Relaxed structures: Sc3In2N5

One point defect at a time was put into Sc3In2N5: N vacancy (site 3 of 3); Sc vacancy (site 1 of 2); In vacancy. The perfect cell has 30 atoms. Its lattice was held, and the atoms relaxed.

A neutral N vacancy (site 3 of 3) in Sc3In2N5 (R-3m), 30-atom cell, spin-polarized, relaxed in PBE (VASP):
{"group": "C2/m", "cell": {"a": 5.659, "b": 9.801, "c": 13.261, "beta": 98.18}, "sites": [["In", "4i", 0.0994, 0, 0.798], ["In", "8j", 0.1002, 0.3333, 0.8008], ["N", "4h", 0, 0.3333, 0.5], ["N", "4i", 0.1038, 0.5, 0.306], ["N", "4i", 0.1981, 0, 0.0949], ["N", "8j", 0.101, 0.1657, 0.306], ["N", "8j", 0.1984, 0.3334, 0.0949], ["Sc", "2b", 0, 0.5, 0], ["Sc", "4g", 0, 0.1662, 0], ["Sc", "4i", 0.1828, 0.5, 0.6013], ["Sc", "8j", 0.2092, 0.1755, 0.6013]]}

A neutral Sc vacancy (site 1 of 2) in Sc3In2N5 (R-3m), 30-atom cell, spin-polarized, relaxed in PBE (VASP):
29
Lattice="0 5.6589 0 4.9007 2.8294 0 -1.6336 -0.9431 -13.1261" pbc="T T T"
Sc 0.016 1.877 -13.114
Sc 3.267 1.905 -13.114
Sc 1.618 4.707 -13.118
N 0 0.001 -11.928
N 1.634 2.829 -11.928
N 3.268 5.659 -11.848
In -0.047 3.746 -10.438
In 3.267 3.828 -10.437
In 1.681 6.574 -10.437
N 0.115 1.821 -9.185
N 3.269 2.019 -9.185
N 1.519 4.649 -9.185
Sc 0 0 -7.835
Sc 1.634 2.83 -7.835
N 1.499 1.02 -6.479
N 3.267 3.617 -6.479
N 0.134 3.85 -6.479
Sc -0.042 1.911 -5.338
Sc 1.675 4.74 -5.338
Sc 3.267 7.497 -5.338
N -0.001 0 -3.988
N 1.633 2.829 -3.988
N 3.266 5.658 -4.019
In 1.626 0.947 -2.651
In 3.267 3.764 -2.651
In 0.007 3.777 -2.649
N -0.003 1.891 -1.245
N 1.635 4.717 -1.244
N 3.27 7.54 -1.245

A neutral In vacancy in Sc3In2N5 (R-3m), 30-atom cell, spin-polarized, relaxed in PBE (VASP):
29
Lattice="0 5.6589 0 4.9007 2.8294 0 -1.6336 -0.9431 -13.1261" pbc="T T T"
Sc -0.044 1.861 -13.023
Sc 3.265 1.934 -13.024
Sc 1.674 4.69 -13.024
N 1.548 2.78 -11.948
N 0.083 5.609 -11.949
N 3.265 5.755 -11.949
In 1.633 0.943 -10.486
In 0 3.773 -10.486
N 0.085 1.935 -9.017
N 1.551 4.765 -9.017
N 3.269 7.449 -9.017
Sc -0.043 0.027 -7.951
Sc 1.68 2.856 -7.952
Sc 3.269 5.608 -7.951
N 1.635 0.944 -6.524
N 0.001 3.774 -6.524
N 3.268 3.773 -6.546
Sc 0.01 1.892 -5.297
Sc 1.625 4.722 -5.3
Sc 3.268 7.535 -5.3
N 0 0.003 -4.037
N 1.634 2.83 -4.037
N 3.27 5.657 -4.037
In -0.001 3.779 -2.616
In 3.261 3.769 -2.619
In 1.639 6.598 -2.616
N -0.002 1.885 -1.274
N 3.265 1.885 -1.284
N 1.632 4.715 -1.284
